Relaxed structures: GaAl3PAs3

Films of GaAl3PAs3 with (11-20) faces were cut to different thicknesses. Each has the bulk's composition, and bare surfaces. Indices refer to the conventional cell of the ordered crystal (R3m). The in-plane lattice was held at the bulk's, and all atoms relaxed.

GaAl3PAs3 (R3m), relaxed in PBE (VASP):
{"group": "R3m", "cell": {"a": 4.015, "c": 39.333}, "sites": [["Al", "3a", 0, 0, 0.5006], ["Al", "3a", 0, 0, 0.7494], ["Al", "3a", 0, 0, 0.9982], ["As", "3a", 0, 0, 0.1885], ["As", "3a", 0, 0, 0.4375], ["As", "3a", 0, 0, 0.6863], ["Ga", "3a", 0, 0, 0.2518], ["P", "3a", 0, 0, 0.9377]]}

The (11-20) surface of GaAl3PAs3 (R3m), 4.0 Å film, relaxed in PBE (VASP):
16
Lattice="13.3144 0 0 -1.211 6.8487 0 0 0 15.0077" pbc="T T F"
As 8.986 0.223 6.231
As 5.334 1.995 6.232
As 11.423 5.296 6.232
P 1.706 3.645 6.426
Al 6.746 0.255 7.242
Ga 3.089 1.927 7.235
Al -0.477 3.585 7.283
Al 9.186 5.333 7.25
Al 0.129 0.161 7.724
Al 9.792 1.909 7.758
Al 6.141 3.679 7.765
Ga 2.484 5.351 7.772
P 2.311 0.221 8.581
As 12.029 1.872 8.775
As 8.381 3.647 8.777
As 4.728 5.419 8.776

The (11-20) surface of GaAl3PAs3 (R3m), 6.0 Å film, relaxed in PBE (VASP):
24
Lattice="13.3144 0 0 -1.211 6.8487 0 0 0 17.0154" pbc="T T F"
As 9.091 0.455 6.244
As 5.407 2.16 6.248
As 11.555 5.592 6.25
P 1.811 3.834 6.377
Al 6.739 0.202 6.882
Ga 3.055 1.902 6.917
Al -0.461 3.624 6.893
Al 9.201 5.345 6.882
P 2.319 0.25 8.508
Al 9.581 1.456 8.508
As 12.042 1.94 8.508
Al 5.921 3.17 8.508
As 8.387 3.661 8.508
Ga 2.245 4.938 8.508
As 4.729 5.374 8.508
Al 12.063 6.608 8.508
Al 6.739 0.202 10.133
Ga 3.055 1.902 10.098
Al -0.461 3.624 10.122
Al 9.201 5.345 10.134
P 1.811 3.834 10.638
As 9.091 0.455 10.771
As 5.407 2.16 10.768
As 11.555 5.592 10.766

The (11-20) surface of GaAl3PAs3 (R3m), 8.0 Å film, relaxed in PBE (VASP):
32
Lattice="13.3144 0 0 -1.211 6.8487 0 0 0 19.0232" pbc="T T F"
As 9.088 0.456 6.217
As 5.396 2.156 6.21
As 11.562 5.589 6.206
P 1.821 3.839 6.417
Al 6.761 0.27 6.985
Ga 3.088 1.944 7.039
Al -0.44 3.685 7.01
Al 9.237 5.411 6.973
Al 9.623 1.556 8.374
Al 5.968 3.276 8.353
Ga 2.296 5.02 8.441
Al 12.101 6.7 8.361
As 8.415 3.726 8.542
P 2.343 0.3 8.563
As 12.071 1.997 8.574
As 4.762 5.441 8.575
As 5.367 2.017 10.448
As 11.465 5.422 10.449
As 9.021 0.302 10.481
P 1.738 3.724 10.46
Ga 2.902 1.596 10.583
Al 9.017 4.98 10.649
Al 12.706 3.276 10.662
Al 5.362 6.701 10.67
Al 0.166 0.26 12.013
Al 6.156 3.694 12.038
Ga 2.482 5.368 11.984
Al 9.842 1.987 12.051
P 2.426 0.415 12.606
As 12.167 2.164 12.817
As 8.482 3.88 12.806
As 4.79 5.58 12.813

The (11-20) surface of GaAl3PAs3 (R3m), 10.0 Å film, relaxed in PBE (VASP):
40
Lattice="13.3144 0 0 -1.211 6.8487 0 0 0 21.0309" pbc="T T F"
As 9.103 0.493 6.226
As 5.408 2.193 6.238
As 11.586 5.638 6.233
P 1.845 3.871 6.441
Al 6.77 0.29 6.949
Al 9.25 5.441 6.942
Ga 3.101 1.967 7.043
Al -0.421 3.714 6.975
Al 9.632 1.575 8.403
Al 5.969 3.291 8.404
Al 12.11 6.718 8.416
As 12.075 2.01 8.5
As 8.419 3.736 8.482
Ga 2.297 5.022 8.499
As 4.756 5.448 8.505
P 2.353 0.306 8.56
As 9.051 0.36 10.515
Ga 2.916 1.62 10.515
As 5.387 2.073 10.515
Al 12.719 3.322 10.515
P 1.761 3.769 10.515
Al 9.045 5.03 10.515
As 11.501 5.489 10.515
Al 5.393 6.75 10.515
P 2.353 0.306 12.471
As 12.075 2.01 12.53
As 8.419 3.736 12.549
Ga 2.297 5.022 12.532
As 4.756 5.448 12.526
Al 9.632 1.575 12.628
Al 5.969 3.291 12.627
Al 12.11 6.718 12.615
Ga 3.101 1.967 13.988
Al 6.77 0.29 14.082
Al -0.421 3.714 14.056
Al 9.25 5.441 14.089
P 1.845 3.871 14.59
As 9.103 0.493 14.805
As 5.408 2.193 14.792
As 11.586 5.638 14.798
